Relaxed structures: RuNiGeSi

Films of RuNiGeSi with (010) faces were cut to different thicknesses. Each has the bulk's composition, and bare surfaces. Indices refer to the conventional cell of the ordered crystal (Pmn21). The in-plane lattice was held at the bulk's, and all atoms relaxed.

RuNiGeSi (Pmn21), relaxed in r2SCAN (VASP):
{"group": "Pmn2_1", "cell": {"a": 3.095, "b": 5.51, "c": 6.29}, "sites": [["Ge", "2a", 0, 0.432, 0.0631], ["Ni", "2a", 0, 0.7557, 0.8025], ["Ru", "2a", 0, 0.2442, 0.6982], ["Si", "2a", 0, 0.9451, 0.4362]]}

The (010) surface of RuNiGeSi (Pmn21), 5.5 Å film, relaxed in r2SCAN (VASP):
8
Lattice="6.29 0 0 0 3.0958 0 0 0 17.7643" pbc="T T F"
Ge 2.716 1.548 6.543
Ru 5.016 1.548 7.515
Ni 1.262 0 7.624
Si 3.586 0 8.554
Si 0.441 1.548 9.21
Ni 4.407 1.548 10.141
Ru 1.871 0 10.25
Ge 5.861 0 11.221

The (010) surface of RuNiGeSi (Pmn21), 5.5 Å film, relaxed in PBEsol (VASP):
8
Lattice="6.2687 0 0 0 3.0727 0 0 0 17.7643" pbc="T T F"
Ge 2.72 1.536 6.539
Ru 5.008 1.536 7.509
Ni 1.229 0 7.6
Si 3.58 0 8.57
Si 0.446 1.536 9.195
Ni 4.363 1.536 10.165
Ru 1.874 0 10.255
Ge 5.855 0 11.225

The (010) surface of RuNiGeSi (Pmn21), 11.0 Å film, relaxed in r2SCAN (VASP):
16
Lattice="6.29 0 0 0 3.0958 0 0 0 23.2741" pbc="T T F"
Ge 2.651 1.548 6.638
Ni 1.166 0 7.609
Ru 5.012 1.548 7.553
Si 3.616 0 8.565
Si 0.399 1.548 9.191
Ru 1.944 0 10.228
Ni 4.435 1.548 10.225
Ge 5.938 0 11.277
Ge 2.793 1.548 11.997
Ni 1.29 0 13.049
Ru 5.089 1.548 13.046
Si 3.544 0 14.083
Si 0.471 1.548 14.709
Ru 1.867 0 15.721
Ni 4.311 1.548 15.665
Ge 5.796 0 16.636

The (010) surface of RuNiGeSi (Pmn21), 11.0 Å film, relaxed in PBEsol (VASP):
16
Lattice="6.2687 0 0 0 3.0727 0 0 0 23.2741" pbc="T T F"
Ge 2.654 1.536 6.613
Ru 4.996 1.536 7.536
Ni 1.146 0 7.598
Si 3.601 0 8.567
Si 0.401 1.536 9.179
Ru 1.945 0 10.23
Ni 4.411 1.536 10.217
Ge 5.922 0 11.276
Ge 2.788 1.536 11.998
Ru 5.079 1.536 13.044
Ni 1.277 0 13.057
Si 3.535 0 14.095
Si 0.467 1.536 14.707
Ru 1.861 0 15.738
Ni 4.28 1.536 15.676
Ge 5.788 0 16.661

The (010) surface of RuNiGeSi (Pmn21), 16.5 Å film, relaxed in r2SCAN (VASP):
24
Lattice="6.29 0 0 0 3.0958 0 0 0 28.7838" pbc="T T F"
Ge 2.638 1.548 6.634
Ru 5 1.548 7.547
Ni 1.153 0 7.604
Si 3.606 0 8.561
Si 0.389 1.548 9.187
Ru 1.933 0 10.225
Ni 4.426 1.548 10.225
Ge 5.929 0 11.265
Ge 2.77 1.548 11.998
Ru 5.066 1.548 13.045
Ni 1.264 0 13.05
Si 3.566 0 14.085
Si 0.421 1.548 14.698
Ru 1.921 0 15.739
Ni 4.409 1.548 15.733
Ge 5.915 0 16.785
Ge 2.784 1.548 17.519
Ni 1.281 0 18.558
Ru 5.078 1.548 18.559
Si 3.534 0 19.597
Si 0.461 1.548 20.223
Ru 1.855 0 21.236
Ni 4.298 1.548 21.18
Ge 5.783 0 22.15

The (010) surface of RuNiGeSi (Pmn21), 16.5 Å film, relaxed in PBEsol (VASP):
24
Lattice="6.2687 0 0 0 3.0727 0 0 0 28.7838" pbc="T T F"
Ge 2.638 1.536 6.624
Ru 4.986 1.536 7.536
Ni 1.133 0 7.6
Si 3.596 0 8.572
Si 0.388 1.536 9.18
Ru 1.933 0 10.228
Ni 4.404 1.536 10.222
Ge 5.915 0 11.266
Ge 2.764 1.536 11.996
Ru 5.054 1.536 13.039
Ni 1.25 0 13.059
Si 3.552 0 14.088
Si 0.418 1.536 14.696
Ru 1.919 0 15.744
Ni 4.384 1.536 15.725
Ge 5.898 0 16.787
Ge 2.78 1.536 17.518
Ni 1.269 0 18.561
Ru 5.067 1.536 18.556
Si 3.522 0 19.604
Si 0.462 1.536 20.212
Ru 1.852 0 21.248
Ni 4.267 1.536 21.184
Ge 5.773 0 22.16
